Relaxed structures: MgTe

In MgTe, a fraction x of the Te atoms was replaced by Se. Every composition used one cell of 8 atoms with 4 of these sites, and the atoms and the lattice relaxed.

MgTe (Cmc21), relaxed in PBEsol (VASP):
{"group": "Cmc2_1", "cell": {"a": 4.568, "b": 7.895, "c": 7.412}, "sites": [["Mg", "4a", 0, 0.3335, 0.5035], ["Te", "4a", 0, 0.3329, 0.1265]]}

MgTe (Cmc21), relaxed in LDA (Quantum ESPRESSO):
{"group": "Cmc2_1", "cell": {"a": 4.515, "b": 7.802, "c": 7.337}, "sites": [["Mg", "4a", 0, 0.3335, 0.5032], ["Te", "4a", 0, 0.3329, 0.1268]]}

Mg4Te3Se (Cm), relaxed in PBEsol (VASP):
{"group": "Cm", "cell": {"a": 16.436, "b": 4.484, "c": 7.736, "beta": 118.07}, "sites": [["Mg", "2a", 0.0086, 0, 0.6702], ["Mg", "2a", 0.2379, 0.5, 0.0578], ["Mg", "2a", 0.248, 0, 0.5979], ["Mg", "2a", 0.498, 0, 0.1669], ["Se", "2a", 0.1878, 0, 0.8547], ["Te", "2a", 0.1885, 0.5, 0.3585], ["Te", "2a", 0.4305, 0.5, 0.264], ["Te", "2a", 0.4407, 0, 0.7701]]}

Mg4Te3Se (Cm), relaxed in LDA (Quantum ESPRESSO):
{"group": "Cm", "cell": {"a": 16.264, "b": 4.434, "c": 7.645, "beta": 118.03}, "sites": [["Mg", "2a", 0.0086, 0, 0.3472], ["Mg", "2a", 0.2378, 0.5, 0.4178], ["Mg", "2a", 0.2483, 0, 0.8985], ["Mg", "2a", 0.4981, 0, 0.8291], ["Se", "2a", 0.1878, 0, 0.5209], ["Te", "2a", 0.1884, 0.5, 0.018], ["Te", "2a", 0.4303, 0.5, 0.597], ["Te", "2a", 0.4408, 0, 0.1116]]}

Mg2TeSe (Cm), relaxed in LDA (Quantum ESPRESSO):
{"group": "Cm", "cell": {"a": 15.906, "b": 4.356, "c": 7.487, "beta": 118.03}, "sites": [["Mg", "2a", 0.2366, 0.5, 0.419], ["Mg", "2a", 0.2588, 0, 0.9044], ["Mg", "2a", 0.4981, 0.5, 0.3228], ["Mg", "2a", 0.4985, 0, 0.8451], ["Se", "2a", 0.1818, 0, 0.5156], ["Se", "2a", 0.4423, 0, 0.1122], ["Te", "2a", 0.1925, 0.5, 0.0189], ["Te", "2a", 0.4314, 0.5, 0.6019]]}

MgSe (Cmc21), relaxed in PBEsol (VASP):
{"group": "Cmc2_1", "cell": {"a": 4.223, "b": 7.304, "c": 6.78}, "sites": [["Mg", "4a", 0, 0.3334, 0.505], ["Se", "4a", 0, 0.3331, 0.125]]}

MgSe (Cmc21), relaxed in LDA (Quantum ESPRESSO):
{"group": "Cmc2_1", "cell": {"a": 4.177, "b": 7.224, "c": 6.714}, "sites": [["Mg", "4a", 0, 0.3334, 0.5048], ["Se", "4a", 0, 0.3331, 0.1252]]}
